Relaxed structures: LuCuPbSe3

In LuCuPbSe3, a fraction x of the Pb atoms was replaced by Sr. Every composition used one cell of 12 atoms with 2 of these sites, and the atoms and the lattice relaxed.

LuCuPbSe3 (Cmcm), relaxed in PBEsol (our DFT code):
{"group": "Cmcm", "cell": {"a": 3.959, "b": 13.357, "c": 10.258}, "sites": [["Cu", "4c", 0, 0.4678, 0.25], ["Lu", "4a", 0, 0, 0], ["Pb", "4c", 0, 0.2413, 0.75], ["Se", "4c", 0, 0.0784, 0.25], ["Se", "8f", 0, 0.3595, 0.0598]]}

LuCuPbSe3 (Cmcm), relaxed in HISS (our DFT code):
{"group": "Cmcm", "cell": {"a": 4.025, "b": 13.479, "c": 10.42}, "sites": [["Cu", "4c", 0, 0.4704, 0.25], ["Lu", "4a", 0, 0, 0], ["Pb", "4c", 0, 0.2451, 0.75], ["Se", "4c", 0, 0.0797, 0.25], ["Se", "8f", 0, 0.3618, 0.0623]]}

LuCuPbSe3 (Cmcm), relaxed in WC (SIESTA):
{"group": "Cmcm", "cell": {"a": 3.988, "b": 13.397, "c": 10.291}, "sites": [["Cu", "4c", 0, 0.4671, 0.25], ["Lu", "4a", 0, 0, 0], ["Pb", "4c", 0, 0.2405, 0.75], ["Se", "4c", 0, 0.0791, 0.25], ["Se", "8f", 0, 0.3588, 0.0564]]}

Lu2Cu2SrPbSe6 (Amm2), relaxed in r2SCAN (our DFT code):
{"group": "Amm2", "cell": {"a": 10.428, "b": 4.029, "c": 13.512}, "sites": [["Cu", "2a", 0, 0, 0.4688], ["Cu", "2b", 0.5, 0, 0.5287], ["Lu", "4c", 0.2496, 0, 0.0009], ["Pb", "2a", 0, 0, 0.7555], ["Se", "2a", 0, 0, 0.0779], ["Se", "2b", 0.5, 0, 0.9226], ["Se", "4c", 0.1877, 0, 0.3619], ["Se", "4c", 0.3131, 0, 0.6365], ["Sr", "2b", 0.5, 0, 0.248]]}

Lu2Cu2SrPbSe6 (Amm2), relaxed in HISS (our DFT code):
{"group": "Amm2", "cell": {"a": 10.436, "b": 4.042, "c": 13.491}, "sites": [["Cu", "2a", 0, 0, 0.4705], ["Cu", "2b", 0.5, 0, 0.528], ["Lu", "4c", 0.2495, 0, 0.0006], ["Pb", "2a", 0, 0, 0.7535], ["Se", "2a", 0, 0, 0.0799], ["Se", "2b", 0.5, 0, 0.9217], ["Se", "4c", 0.1872, 0, 0.362], ["Se", "4c", 0.3123, 0, 0.6367], ["Sr", "2b", 0.5, 0, 0.248]]}

Lu2Cu2SrPbSe6 (Amm2), relaxed in WC (SIESTA):
{"group": "Amm2", "cell": {"a": 10.304, "b": 4.006, "c": 13.354}, "sites": [["Cu", "2a", 0, 0, 0.4676], ["Cu", "2b", 0.5, 0, 0.5291], ["Lu", "4c", 0.2497, 0, 0.0011], ["Pb", "2a", 0, 0, 0.758], ["Se", "2a", 0, 0, 0.0794], ["Se", "2b", 0.5, 0, 0.9204], ["Se", "4c", 0.1929, 0, 0.3588], ["Se", "4c", 0.3094, 0, 0.6398], ["Sr", "2b", 0.5, 0, 0.2463]]}

LuCuSrSe3 (Cmcm), relaxed in HISS (our DFT code):
{"group": "Cmcm", "cell": {"a": 4.057, "b": 13.523, "c": 10.453}, "sites": [["Cu", "4c", 0, 0.4723, 0.25], ["Lu", "4a", 0, 0, 0], ["Se", "4c", 0, 0.0781, 0.25], ["Se", "8f", 0, 0.3636, 0.0627], ["Sr", "4c", 0, 0.2484, 0.75]]}

LuCuSrSe3 (Cmcm), relaxed in WC (SIESTA):
{"group": "Cmcm", "cell": {"a": 4.024, "b": 13.329, "c": 10.31}, "sites": [["Cu", "4c", 0, 0.4713, 0.25], ["Lu", "4a", 0, 0, 0], ["Se", "4c", 0, 0.0794, 0.25], ["Se", "8f", 0, 0.3601, 0.0595], ["Sr", "4c", 0, 0.247, 0.75]]}
